Relaxed structures: MnFe7B4

Biaxial strain was applied to MnFe7B4 in the (001) plane. Positive strain is tensile. Indices refer to the conventional cell of the ordered crystal (Cmm2). On the tetragonal axes of the simpler crystal in which Mn and Fe aren't told apart, (001) is of the type {110}. The atoms and the rest of the lattice relaxed, so that the only stress is the imposed one.

MnFe7B4 (Cmm2), spin-polarized, relaxed in revTPSS (VASP):
{"group": "Cmm2", "cell": {"a": 4.193, "b": 7.097, "c": 7.085}, "sites": [["B", "4c", 0.25, 0.25, 0.4999], ["B", "4c", 0.25, 0.25, 0], ["Fe", "2a", 0, 0, 0.5844], ["Fe", "2a", 0, 0, 0.9184], ["Fe", "2b", 0, 0.5, 0.4146], ["Fe", "4e", 0, 0.1661, 0.2501], ["Fe", "4e", 0, 0.3337, 0.7496], ["Mn", "2b", 0, 0.5, 0.0835]]}

MnFe7B4 (Cmm2), -1.2% biaxial strain in the (001) plane, spin-polarized, relaxed in PBEsol (VASP):
{"group": "Cmm2", "cell": {"a": 4.084, "b": 6.998, "c": 7.095}, "sites": [["B", "4c", 0.25, 0.25, 0.4996], ["B", "4c", 0.25, 0.25, 0.9999], ["Fe", "2a", 0, 0, 0.5866], ["Fe", "2a", 0, 0, 0.9147], ["Fe", "2b", 0, 0.5, 0.4115], ["Fe", "4e", 0, 0.1643, 0.2498], ["Fe", "4e", 0, 0.3353, 0.7498], ["Mn", "2b", 0, 0.5, 0.0891]]}

MnFe7B4 (Cmm2), +1.2% biaxial strain in the (001) plane, spin-polarized, relaxed in PBEsol (VASP):
{"group": "Cmm2", "cell": {"a": 4.183, "b": 7.168, "c": 6.995}, "sites": [["B", "4c", 0.25, 0.25, 0.5003], ["B", "4c", 0.25, 0.25, 0.9999], ["Fe", "2a", 0, 0, 0.0821], ["Fe", "2a", 0, 0, 0.4156], ["Fe", "2b", 0, 0.5, 0.5864], ["Fe", "4e", 0, 0.1645, 0.75], ["Fe", "4e", 0, 0.3349, 0.2503], ["Mn", "2b", 0, 0.5, 0.915]]}

MnFe7B4 (Cmm2), +2.4% biaxial strain in the (001) plane, spin-polarized, relaxed in PBEsol (VASP) (doubtful):
{"group": "Cmm2", "cell": {"a": 4.233, "b": 7.253, "c": 6.948}, "sites": [["B", "4c", 0.25, 0.25, 0.5003], ["B", "4c", 0.25, 0.25, 0.9998], ["Fe", "2a", 0, 0, 0.0807], ["Fe", "2a", 0, 0, 0.4167], ["Fe", "2b", 0, 0.5, 0.5854], ["Fe", "4e", 0, 0.1647, 0.7499], ["Fe", "4e", 0, 0.3346, 0.2503], ["Mn", "2b", 0, 0.5, 0.9167]]}

MnFe7B4 (Cmm2), +2.4% biaxial strain in the (001) plane, spin-polarized, relaxed in revTPSS (VASP):
{"group": "Cmm2", "cell": {"a": 4.292, "b": 7.267, "c": 7.001}, "sites": [["B", "4c", 0.25, 0.25, 0.5002], ["B", "4c", 0.25, 0.25, 0], ["Fe", "2a", 0, 0, 0.0814], ["Fe", "2a", 0, 0, 0.4184], ["Fe", "2b", 0, 0.5, 0.5813], ["Fe", "4e", 0, 0.1663, 0.7502], ["Fe", "4e", 0, 0.3332, 0.2502], ["Mn", "2b", 0, 0.5, 0.9177]]}

MnFe7B4 (Cmm2), +2.4% biaxial strain in the (001) plane, other dimensions held, spin-polarized, relaxed in PBEsol (VASP):
{"group": "Cmm2", "cell": {"a": 4.233, "b": 7.253, "c": 7.043}, "sites": [["B", "4c", 0.25, 0.25, 0.5002], ["B", "4c", 0.25, 0.25, 0.9998], ["Fe", "2a", 0, 0, 0.0804], ["Fe", "2a", 0, 0, 0.4163], ["Fe", "2b", 0, 0.5, 0.5858], ["Fe", "4e", 0, 0.1653, 0.7498], ["Fe", "4e", 0, 0.3341, 0.2504], ["Mn", "2b", 0, 0.5, 0.917]]}
